Relaxed structures: CaMgS2

The crystal structure of CaMgS2 was changed from R-3m to Cmcm or P4/mmm. The composition was held, and the atoms and the lattice relaxed within each structure's symmetry.

CaMgS2 (R-3m), relaxed in mBEEF (VASP):
{"group": "R-3m", "cell": {"a": 3.868, "c": 18.948}, "sites": [["Ca", "3a", 0, 0, 0], ["Mg", "3b", 0, 0, 0.5], ["S", "6c", 0, 0, 0.2422]]}

CaMgS2 (Cmcm), relaxed in LDA (GPAW):
{"group": "Cmcm", "cell": {"a": 3.983, "b": 15.632, "c": 5.414}, "sites": [["Ca", "4c", 0, 0.1851, 0.75], ["Mg", "4c", 0, 0.4192, 0.75], ["S", "4c", 0, 0.1818, 0.25], ["S", "4c", 0, 0.4279, 0.25]]}

CaMgS2 (P4/mmm), relaxed in mBEEF (VASP):
{"group": "P4/mmm", "cell": {"a": 3.891, "c": 5.504}, "sites": [["Ca", "1a", 0, 0, 0], ["Mg", "1d", 0.5, 0.5, 0.5], ["S", "1b", 0, 0, 0.5], ["S", "1c", 0.5, 0.5, 0]]}
